Relaxed structures: La5Ag4Cu

In La5Ag4Cu, a fraction x of the Cu atoms was replaced by Zn. Every composition used one cell of 20 atoms with 2 of these sites, and the atoms and the lattice relaxed.

La5Ag4Cu (P4/mmm), relaxed in r2SCAN:
{"group": "P4/mmm", "cell": {"a": 3.779, "c": 18.929}, "sites": [["Ag", "2h", 0.5, 0.5, 0.1017], ["Ag", "2h", 0.5, 0.5, 0.3052], ["Cu", "1d", 0.5, 0.5, 0.5], ["La", "1a", 0, 0, 0], ["La", "2g", 0, 0, 0.2037], ["La", "2g", 0, 0, 0.4094]]}

La5Ag4Cu (P4/mmm), relaxed in PBEsol:
{"group": "P4/mmm", "cell": {"a": 3.718, "c": 18.597}, "sites": [["Ag", "2h", 0.5, 0.5, 0.102], ["Ag", "2h", 0.5, 0.5, 0.3064], ["Cu", "1d", 0.5, 0.5, 0.5], ["La", "1a", 0, 0, 0], ["La", "2g", 0, 0, 0.2044], ["La", "2g", 0, 0, 0.4102]]}

La10Ag8ZnCu (I4/mmm), relaxed in PBEsol:
{"group": "I4/mmm", "cell": {"a": 5.281, "c": 37.192}, "sites": [["Ag", "4e", 0, 0, 0.098], ["Ag", "4e", 0, 0, 0.1994], ["Ag", "4e", 0, 0, 0.3006], ["Ag", "4e", 0, 0, 0.4027], ["Cu", "2a", 0, 0, 0], ["La", "4d", 0, 0.5, 0.25], ["La", "8g", 0, 0.5, 0.0464], ["La", "8g", 0, 0.5, 0.1486], ["Zn", "2b", 0, 0, 0.5]]}

La5Ag4Zn (P4/mmm), relaxed in r2SCAN:
{"group": "P4/mmm", "cell": {"a": 3.809, "c": 18.946}, "sites": [["Ag", "2h", 0.5, 0.5, 0.1002], ["Ag", "2h", 0.5, 0.5, 0.3029], ["La", "1a", 0, 0, 0], ["La", "2g", 0, 0, 0.2015], ["La", "2g", 0, 0, 0.4054], ["Zn", "1d", 0.5, 0.5, 0.5]]}

La5Ag4Zn (P4/mmm), relaxed in PBEsol:
{"group": "P4/mmm", "cell": {"a": 3.761, "c": 18.472}, "sites": [["Ag", "2h", 0.5, 0.5, 0.1006], ["Ag", "2h", 0.5, 0.5, 0.3034], ["La", "1a", 0, 0, 0], ["La", "2g", 0, 0, 0.2015], ["La", "2g", 0, 0, 0.4052], ["Zn", "1d", 0.5, 0.5, 0.5]]}
